Relaxed structures: LaFeO3

Biaxial strain was applied to LaFeO3 in the (0001) plane. Positive strain is tensile. Indices refer to the conventional cell of the ordered crystal (R-3c). The atoms and the rest of the lattice relaxed, so that the only stress is the imposed one.

LaFeO3 (R-3c), -1.5% biaxial strain in the (0001) plane, spin-polarized, relaxed in PBE (VASP):
{"group": "R-3c", "cell": {"a": 5.538, "c": 13.639}, "sites": [["Fe", "6b", 0, 0, 0], ["La", "6a", 0, 0, 0.25], ["O", "18e", 0, 0.4293, 0.25]]}

LaFeO3 (R-3c), -3% biaxial strain in the (0001) plane, spin-polarized, relaxed in PBE (VASP):
{"group": "R-3c", "cell": {"a": 5.454, "c": 13.819}, "sites": [["Fe", "6b", 0, 0, 0], ["La", "6a", 0, 0, 0.25], ["O", "18e", 0, 0.4332, 0.75]]}

LaFeO3 (R-3c), -4.5% biaxial strain in the (0001) plane, spin-polarized, relaxed in PBE (VASP):
{"group": "R-3c", "cell": {"a": 5.369, "c": 13.651}, "sites": [["Fe", "6b", 0, 0, 0], ["La", "6a", 0, 0, 0.25], ["O", "18e", 0, 0.4399, 0.25]]}

LaFeO3 (R-3c), -4.5% biaxial strain in the (0001) plane, other dimensions held, spin-polarized, relaxed in PBE (VASP):
{"group": "R-3c", "cell": {"a": 5.369, "c": 13.475}, "sites": [["Fe", "6b", 0, 0, 0], ["La", "6a", 0, 0, 0.25], ["O", "18e", 0, 0.4394, 0.25]]}
